Tetragonal LuIn2GaN4 from first principles

LuIn2GaN4 was built from YSc2AlN4 (I-4m2; itself made from YSc3N4 by substitution) by replacing Sc by In, then replacing Y by Lu, then replacing Al by Ga.

How was it computed?
VASP relaxed the cell in PBE, with PBE PAW potentials (N, Ga_d, In_d, Lu_3), a 520 eV cutoff, Gaussian smearing of 0.1 eV. A copy was also relaxed with the machine-learned potential PET-OMat-S.

Computing times, on virtual CPUs of a shared server
Method | k-points | One run
PBE (VASP) | 11×11×11 | 2.2 min on 4 CPUs
PET-OMat-S | n/a | under 1 s on 1 CPU
One run is the wall time to compute the 8-atom cell from scratch, at fixed geometry with those k-points, plus any analysis of its bands, orbitals and charges, which differs between methods.

A machine-learned potential finds that this structure, once disturbed, distorts and gains at least 15 meV per atom. The density of states is a broadened average over interpolated bands, and can be 20% or more from the value at the Fermi level itself. The orbitals' densities at the program's own Fermi level add up to more than the PBE density of states. Two such values in three are over 10% too low, and some by half.

Where are the atoms?
The crystal is tetragonal (I-4m2). Its primitive cell in fractional coordinates:
a, b, c = 5.623, 5.623, 5.623 Å; α, β, γ = 130.74°, 130.74°, 72.23°
N 0.0176 0.5176 0.5
N 0.2529 0.2529 0
N 0.4824 0.9824 0.5
N 0.7471 0.7471 0
Ga 0.25 0.75 0.5
In 0.5 0.5 0
In 0.75 0.25 0.5
Lu 0 0 0

What is known of its stability?
At 0 K, PET-OMat-S finds it unstable, with imaginary vibration at the zone centre (down to 168i cm⁻¹).

What does the calculation predict?
Property | PBE | PET-OMat-S
Formation energy (eV/atom) | −0.259 | −0.320
Volume per atom (Å³) | 12.47 | 12.48
Density of states at E_F (states/eV per atom) | 0.04 | n/a

It has no band gap in PBE, and the states at the Fermi level are mainly N p.